Relaxed structures: PtCo3SiS2

Hydrostatic pressure was applied to PtCo3SiS2. The atoms and the lattice relaxed at each pressure.

PtCo3SiS2 (R-3m), spin-polarized, unstable to distortion according to a learned potential, relaxed in PBEsol (GPAW):
{"group": "R-3m", "cell": {"a": 4.866, "c": 13.453}, "sites": [["Co", "9d", 0, 0.5, 0.5], ["Pt", "3a", 0, 0, 0], ["S", "6c", 0, 0, 0.2879], ["Si", "3b", 0, 0, 0.5]]}

PtCo3SiS2 (R-3m), at 5 GPa, spin-polarized, relaxed in PBEsol (GPAW):
{"group": "R-3m", "cell": {"a": 4.836, "c": 13.143}, "sites": [["Co", "9d", 0, 0.5, 0.5], ["Pt", "3a", 0, 0, 0], ["S", "6c", 0, 0, 0.2908], ["Si", "3b", 0, 0, 0.5]]}

PtCo3SiS2 (R-3m), at 10 GPa, spin-polarized, relaxed in PBEsol (GPAW):
{"group": "R-3m", "cell": {"a": 4.803, "c": 12.948}, "sites": [["Co", "9d", 0, 0.5, 0.5], ["Pt", "3a", 0, 0, 0], ["S", "6c", 0, 0, 0.2927], ["Si", "3b", 0, 0, 0.5]]}

PtCo3SiS2 (R-3m), at 15 GPa, spin-polarized, relaxed in PBEsol (GPAW):
{"group": "R-3m", "cell": {"a": 4.77, "c": 12.808}, "sites": [["Co", "9d", 0, 0.5, 0.5], ["Pt", "3a", 0, 0, 0], ["S", "6c", 0, 0, 0.2942], ["Si", "3b", 0, 0, 0.5]]}

PtCo3SiS2 (R-3m), at 20 GPa, spin-polarized, relaxed in PBEsol (GPAW):
{"group": "R-3m", "cell": {"a": 4.74, "c": 12.694}, "sites": [["Co", "9d", 0, 0.5, 0.5], ["Pt", "3a", 0, 0, 0], ["S", "6c", 0, 0, 0.2954], ["Si", "3b", 0, 0, 0.5]]}
